Relaxed structures: ScV3Ru4

In ScV3Ru4, one V atom in 12 (site 2 of 3) was replaced by Ti or Mn. All runs used one cell of 32 atoms, in which the atoms and the lattice relaxed.

Ti substituting for V (site 2 of 3) in ScV3Ru4 (P4/mmm), 1 in 12, relaxed in r2SCAN:
{"group": "I4/mmm", "cell": {"a": 8.579, "c": 12.192}, "sites": [["Ru", "16n", 0, 0.2499, 0.1288], ["Ru", "16n", 0, 0.2514, 0.3701], ["Sc", "8h", 0.2493, 0.2493, 0], ["Ti", "2b", 0, 0, 0.5], ["V", "2a", 0, 0, 0], ["V", "4c", 0, 0.5, 0], ["V", "4d", 0, 0.5, 0.25], ["V", "4e", 0, 0, 0.2481], ["V", "8f", 0.25, 0.25, 0.25]]}

Ti substituting for V (site 2 of 3) in ScV3Ru4 (P4/mmm), 1 in 12, relaxed in PBEsol:
{"group": "I4/mmm", "cell": {"a": 8.527, "c": 12.12}, "sites": [["Ru", "16n", 0, 0.2498, 0.1286], ["Ru", "16n", 0, 0.2513, 0.3704], ["Sc", "8h", 0.2494, 0.2494, 0], ["Ti", "2b", 0, 0, 0.5], ["V", "2a", 0, 0, 0], ["V", "4c", 0, 0.5, 0], ["V", "4d", 0, 0.5, 0.25], ["V", "4e", 0, 0, 0.2483], ["V", "8f", 0.25, 0.25, 0.25]]}

Mn substituting for V (site 2 of 3) in ScV3Ru4 (P4/mmm), 1 in 12, spin-polarized, relaxed in r2SCAN:
{"group": "I4/mmm", "cell": {"a": 8.568, "c": 12.258}, "sites": [["Mn", "2a", 0, 0, 0], ["Ru", "16n", 0, 0.2477, 0.3726], ["Ru", "16n", 0, 0.254, 0.1356], ["Sc", "8h", 0.2454, 0.2454, 0], ["V", "2b", 0, 0, 0.5], ["V", "4c", 0, 0.5, 0], ["V", "4d", 0, 0.5, 0.25], ["V", "4e", 0, 0, 0.2472], ["V", "8f", 0.25, 0.25, 0.25]]}

Mn substituting for V (site 2 of 3) in ScV3Ru4 (P4/mmm), 1 in 12, spin-polarized, relaxed in PBEsol:
{"group": "I4/mmm", "cell": {"a": 8.503, "c": 12.152}, "sites": [["Mn", "2b", 0, 0, 0.5], ["Ru", "16n", 0, 0.2486, 0.1269], ["Ru", "16n", 0, 0.2529, 0.3665], ["Sc", "8h", 0.2454, 0.2454, 0.5], ["V", "2a", 0, 0, 0], ["V", "4c", 0, 0.5, 0], ["V", "4d", 0, 0.5, 0.25], ["V", "4e", 0, 0, 0.2521], ["V", "8f", 0.25, 0.25, 0.25]]}
